Computed properties of TiTa2MoCo8 (P3m1)

TiTa2MoCo8 was modelled from TiTa2NbCo8 (P3m1; itself made from NbCo2 by substitution) by replacing Nb by Mo.

The geometry is from PBEsol (VASP, 450 eV cutoff) under symmetry constraints. Values from the machine-learned potential PET-OMat-S follow a separate relaxation.

Computing times, on virtual CPUs of a shared server
Method | k-points | One run
PBEsol (VASP) | 8×8×4 | 3.3 min on 16 CPUs
PET-OMat-S | n/a | under 1 s on 1 CPU
One run is the wall time to compute the 12-atom cell from scratch, at fixed geometry with those k-points, plus any analysis of its bands, orbitals and charges, which differs between methods.

The density of states is a broadened average over interpolated bands, and can be 20% or more from the value at the Fermi level itself. The spins were started parallel, and another order may lie lower.

The crystal is trigonal (P3m1). Its primitive cell in fractional coordinates:
a, b, c = 4.666, 4.666, 7.586 Å; α, β, γ = 90°, 90°, 120°
Ti 0.3333 0.6667 0.427
Co 0 0 0.5
Co 0 0 0.9989
Co 0.8316 0.1684 0.2511
Co 0.8316 0.6633 0.2511
Co 0.3367 0.1684 0.2511
Co 0.1695 0.8305 0.7491
Co 0.1695 0.3389 0.7491
Co 0.6611 0.8305 0.7491
Mo 0.3333 0.6667 0.0672
Ta 0.6667 0.3333 0.5641
Ta 0.6667 0.3333 0.9421

Property | Method and value
Formation energy (eV/atom) | PBEsol gives −0.217, PET-OMat-S gives −0.185
Spin moment per atom (μB) | PBEsol gives 0.29
Volume per atom (Å³) | PBEsol gives 11.92, PET-OMat-S gives 12.35
Bulk modulus (GPa) | PET-OMat-S gives 199
Density of states within 0.4 eV of E_F (states/eV per atom) | PBEsol gives 1.46

It has no band gap in PBEsol, and the states at the Fermi level are mainly Co d.

At 0 K, PET-OMat-S finds no imaginary vibration in a supercell of 48 atoms.